Relaxed structures: In3Al2P5

In In3Al2P5, one Al atom in 6 was replaced by Si, Zn or Cd. All runs used one cell of 30 atoms, in which the atoms and the lattice relaxed.

In3Al2P5 (C2/m), relaxed in PBEsol:
{"group": "C2/m", "cell": {"a": 12.415, "b": 3.737, "c": 9.218, "beta": 119.7}, "sites": [["Al", "4i", 0.1939, 0, 0.7957], ["In", "2a", 0, 0, 0], ["In", "4i", 0.0993, 0.5, 0.391], ["P", "2c", 0, 0, 0.5], ["P", "4i", 0.1179, 0.5, 0.9056], ["P", "4i", 0.2097, 0, 0.29]]}

In3Al2P5 (C2/m), relaxed in r2SCAN+rVV10:
{"group": "C2/m", "cell": {"a": 12.468, "b": 3.747, "c": 9.227, "beta": 119.72}, "sites": [["Al", "4i", 0.1948, 0, 0.7979], ["In", "2a", 0, 0, 0], ["In", "4i", 0.0995, 0.5, 0.3923], ["P", "2c", 0, 0, 0.5], ["P", "4i", 0.1163, 0.5, 0.9036], ["P", "4i", 0.2084, 0, 0.2893]]}

Si substituting for Al in In3Al2P5 (C2/m), 1 in 6, relaxed in r2SCAN (doubtful: the cells may differ in a second way, such as a distortion that only some of them made, so their differences needn't come from the stated change):
30
Lattice="-6.2978 -5.6088 0.0037 -6.2978 5.6088 0.0037 4.5846 0 -8.2859" pbc="T T T"
In -1.853 -1.87 -8.197
P -3.617 3.739 -7.788
P -3.533 -3.719 -7.167
P -3.533 -0.02 -7.167
Al -5.243 -1.87 -7.018
Al 1.13 0.07 -6.591
Al -5.168 1.799 -6.588
P -0.358 -1.87 -5.985
P -6.678 -0.144 -5.937
P -0.38 2.014 -5.941
In -2.214 -3.732 -4.958
In -2.214 -0.007 -4.958
In -2.171 3.739 -4.884
P -4.005 1.939 -4.223
P -4.005 5.539 -4.223
In -5.654 -3.669 -3.463
P -3.745 -1.87 -3.465
In -5.654 -0.07 -3.463
In -5.827 3.739 -3.294
P -1.077 0.286 -2.558
P -7.375 1.584 -2.555
P -7.656 -1.87 -2.253
Al -9.306 -0.029 -1.941
Al -3.008 1.898 -1.944
Si -3.432 -1.87 -1.199
P -4.42 3.739 -0.937
P -4.302 -3.884 -0.64
P -4.302 0.145 -0.64
In -0.131 0.024 -0.032
In -6.429 1.846 -0.028

Si substituting for Al in In3Al2P5 (C2/m), 1 in 6, relaxed in PBEsol:
30
Lattice="-6.2273 -5.5804 0.0102 -6.2273 5.5804 0.0102 4.542 0 -7.9945" pbc="T T T"
In -1.696 1.869 -7.974
In -1.696 5.572 -7.974
P -3.61 3.72 -7.308
P -3.567 -3.717 -7.201
P -3.567 -0.003 -7.201
Al -5.042 -1.86 -6.394
Al 1.191 -0.005 -6.373
Al -5.036 1.865 -6.363
P -0.401 -1.86 -5.681
P -6.606 -0.002 -5.659
P -0.379 1.862 -5.669
In -2.224 3.72 -4.865
In -2.227 -3.714 -4.848
In -2.227 -0.007 -4.848
P 2.26 -0.012 -4.016
P -3.967 1.872 -4.005
P -3.9 -1.86 -3.845
In -5.685 -3.72 -3.12
In -5.685 0 -3.12
In -5.698 3.72 -3.124
P -7.526 -1.86 -2.312
P -1.329 -0.042 -2.288
P -7.556 1.903 -2.278
Si -2.884 -1.86 -1.603
Al -9.11 0.001 -1.621
Al -2.883 1.859 -1.631
P -4.291 -3.671 -0.776
P -4.291 -0.049 -0.776
P -4.325 3.72 -0.749
In -6.233 -1.86 0.002

Si substituting for Al in In3Al2P5 (C2/m), 1 in 6, relaxed in r2SCAN+rVV10 (doubtful: the cells may differ in a second way, such as a distortion that only some of them made, so their differences needn't come from the stated change):
30
Lattice="-6.273 -5.5956 0.005 -6.273 5.5956 0.005 4.5682 0 -8.2414" pbc="T T T"
In -1.831 -1.865 -8.167
P -3.595 3.73 -7.72
P -3.52 -3.711 -7.146
P -3.52 -0.019 -7.146
Al -5.214 -1.865 -6.965
Al 1.133 0.064 -6.557
Al -5.14 1.801 -6.552
P -0.364 -1.865 -5.953
P -6.654 -0.137 -5.896
P -0.381 2.003 -5.901
In -2.205 -3.723 -4.936
In -2.205 -0.008 -4.936
In -2.173 3.73 -4.875
P -3.996 1.933 -4.199
P -3.996 5.528 -4.199
P -3.727 -1.865 -3.474
In -5.639 -3.661 -3.418
In -5.639 -0.069 -3.418
In -5.806 3.73 -3.269
P -1.089 0.267 -2.531
P -7.362 1.599 -2.526
P -7.615 -1.865 -2.253
Al -9.266 -0.022 -1.92
Al -2.993 1.887 -1.925
Si -3.383 -1.865 -1.214
P -4.402 3.73 -0.929
P -4.293 -3.864 -0.648
P -4.293 0.133 -0.648
In -0.119 0.02 -0.023
In -6.392 1.845 -0.018

Zn substituting for Al in In3Al2P5 (C2/m), 1 in 6, relaxed in r2SCAN:
30
Lattice="-6.2353 -5.6462 -0.0024 -6.2353 5.6462 -0.0024 4.5315 0 -8.0655" pbc="T T T"
In -1.704 -1.882 -8.061
P -3.603 -3.772 -7.323
P -3.603 0.008 -7.323
P -3.523 3.764 -7.162
Al -5.082 -1.882 -6.503
Al 1.188 -0.005 -6.426
Al -5.047 1.887 -6.428
P -0.41 -1.882 -5.745
P -6.665 0.044 -5.744
P -0.43 1.838 -5.741
In -2.261 -3.753 -4.897
In -2.261 -0.012 -4.897
In -2.208 3.764 -4.857
P -4.081 -1.882 -4.245
P -10.209 0.002 -4.02
P -3.974 1.88 -4.018
In -5.673 -3.757 -3.152
In -5.673 -0.007 -3.152
In -5.712 3.764 -3.188
P -7.513 1.871 -2.351
P -7.534 -1.882 -2.335
P -1.278 0.011 -2.349
Al -9.125 0.006 -1.642
Al -2.89 1.876 -1.64
Zn -2.802 -1.882 -1.471
P -4.343 -3.771 -0.769
P -4.343 0.007 -0.769
P -4.357 3.764 -0.792
In -6.236 -5.637 -0.012
In -6.236 1.873 -0.012

Zn substituting for Al in In3Al2P5 (C2/m), 1 in 6, relaxed in PBEsol:
30
Lattice="-6.1816 -5.6189 0.0154 -6.1816 5.6189 0.0154 4.5155 0 -8.0218" pbc="T T T"
P -3.551 -3.74 -7.256
P -3.551 -0.006 -7.256
P -3.509 3.746 -7.191
Al -5.002 -1.873 -6.378
Al 1.202 -0.002 -6.375
Al -4.98 1.875 -6.36
P -0.378 -1.873 -5.686
P -6.567 0.016 -5.676
P -0.386 1.857 -5.691
In -2.212 -3.739 -4.872
In -2.212 -0.007 -4.872
In -2.191 3.746 -4.855
P -3.976 -1.873 -4.068
P 2.254 0 -4.005
P -3.928 1.873 -3.99
In -5.636 -3.747 -3.106
In -5.636 0.001 -3.106
In -5.655 3.746 -3.119
P -7.478 -1.873 -2.305
P -1.276 0.016 -2.33
P -7.457 1.857 -2.314
Zn -2.85 -1.873 -1.609
Al -9.044 0.004 -1.617
Al -2.862 1.869 -1.633
P -4.3 3.746 -0.753
P -4.294 -3.757 -0.728
P -4.294 0.011 -0.728
In -6.174 -1.873 0.013
In 0 0.004 -0.007
In -6.181 1.869 0.008

Zn substituting for Al in In3Al2P5 (C2/m), 1 in 6, relaxed in r2SCAN+rVV10:
30
Lattice="-6.2118 -5.6374 0.0069 -6.2118 5.6374 0.0069 4.5264 0 -8.0302" pbc="T T T"
In -1.678 -1.879 -8.021
P -3.57 -3.754 -7.264
P -3.57 -0.004 -7.264
P -3.513 3.758 -7.16
Al -5.041 -1.879 -6.422
Al 1.194 -0.001 -6.397
Al -5.018 1.88 -6.39
P -0.397 -1.879 -5.7
P -6.624 0.024 -5.703
P -0.412 1.855 -5.71
In -2.236 -3.751 -4.873
In -2.236 -0.007 -4.873
In -2.205 3.758 -4.843
P -4.022 -1.879 -4.129
P -3.954 -5.632 -3.999
P -3.954 1.874 -3.999
In -5.658 -3.756 -3.129
In -5.658 -0.003 -3.129
In -5.683 3.758 -3.148
P -7.504 -1.879 -2.316
P -1.268 0.022 -2.337
P -7.479 1.857 -2.33
Zn -2.849 -1.879 -1.574
Al -9.087 0.006 -1.619
Al -2.875 1.873 -1.626
P -4.331 3.758 -0.784
P -4.332 -3.772 -0.746
P -4.332 0.014 -0.746
In -0.004 0.002 -0.008
In -6.215 1.877 -0.001

Cd substituting for Al in In3Al2P5 (C2/m), 1 in 6, relaxed in r2SCAN:
30
Lattice="-6.2706 -5.6757 0.0123 -6.2706 5.6757 0.0123 4.5761 0 -8.0852" pbc="T T T"
In -1.687 -1.892 -8.054
In 4.539 -0.021 -8.084
In -1.731 1.913 -8.072
P -3.605 -3.779 -7.285
P -3.605 -0.005 -7.285
P -3.517 3.784 -7.145
Al -5.109 -1.892 -6.505
Al 1.2 0.014 -6.424
Al -5.071 1.878 -6.412
P -0.39 -1.892 -5.736
P -6.687 0.004 -5.737
P -0.416 1.888 -5.749
In -2.244 -3.789 -4.919
In -2.244 0.005 -4.919
In -2.211 3.784 -4.829
P -4.083 -1.892 -4.203
P -3.98 -5.671 -4.028
P -3.98 1.888 -4.028
In -5.679 -3.767 -3.16
In -5.679 -0.017 -3.16
In -5.72 3.784 -3.171
P -1.217 0.11 -2.396
P -7.488 1.782 -2.384
P -7.569 -1.892 -2.287
Cd -2.89 -1.892 -1.632
Al -9.163 -0.005 -1.613
Al -2.893 1.897 -1.625
P -4.366 3.784 -0.813
P -4.43 -3.896 -0.697
P -4.43 0.112 -0.697

Cd substituting for Al in In3Al2P5 (C2/m), 1 in 6, relaxed in PBEsol:
30
Lattice="-6.2174 -5.639 0.0209 -6.2174 5.639 0.0209 4.5485 0 -8.0586" pbc="T T T"
In 4.511 -0.025 -8.057
In -1.662 -1.88 -8.018
In -1.706 1.905 -8.037
P -3.571 -3.755 -7.273
P -3.571 -0.004 -7.273
P -3.497 3.759 -7.134
Al -5.058 -1.88 -6.468
Al 1.205 0.012 -6.38
Al -5.012 1.868 -6.359
P -0.368 -1.88 -5.71
P -6.608 0 -5.693
P -0.391 1.88 -5.714
In -2.213 -3.763 -4.909
In -2.213 0.004 -4.909
In -2.179 3.759 -4.816
P -4.021 -1.88 -4.171
P -10.158 -0.001 -3.982
P -3.94 1.88 -4.003
In -5.631 -3.736 -3.127
In -5.631 -0.023 -3.127
In -5.679 3.759 -3.14
P -1.22 0.096 -2.388
P -7.437 1.784 -2.367
P -7.506 -1.88 -2.27
Cd -2.87 -1.88 -1.626
Al -9.089 0.001 -1.614
Al -2.871 1.878 -1.635
P -4.328 3.759 -0.791
P -4.381 -3.865 -0.676
P -4.381 0.106 -0.676

Cd substituting for Al in In3Al2P5 (C2/m), 1 in 6, relaxed in r2SCAN+rVV10:
30
Lattice="-6.2439 -5.6621 0.0139 -6.2439 5.6621 0.0139 4.5587 0 -8.062" pbc="T T T"
In 4.521 -0.022 -8.061
In -1.677 -1.887 -8.029
In -1.723 1.91 -8.047
P -3.584 -3.77 -7.266
P -3.584 -0.005 -7.266
P -3.503 3.775 -7.128
Al -5.085 -1.887 -6.484
Al 1.198 0.015 -6.4
Al -5.046 1.872 -6.387
P -0.385 -1.887 -5.717
P -6.656 0.002 -5.712
P -0.412 1.885 -5.726
In -2.231 -3.779 -4.904
In -2.231 0.004 -4.904
In -2.198 3.775 -4.815
P -4.058 -1.887 -4.185
P -3.962 -5.66 -4.016
P -3.962 1.885 -4.016
In -5.699 3.775 -3.157
In -5.655 -3.755 -3.146
In -5.655 -0.019 -3.146
P -1.213 0.106 -2.391
P -7.457 1.781 -2.377
P -7.534 -1.887 -2.281
Cd -2.879 -1.887 -1.628
Al -9.126 -0.003 -1.611
Al -2.882 1.89 -1.625
P -4.349 3.775 -0.808
P -4.413 -3.885 -0.693
P -4.413 0.11 -0.693
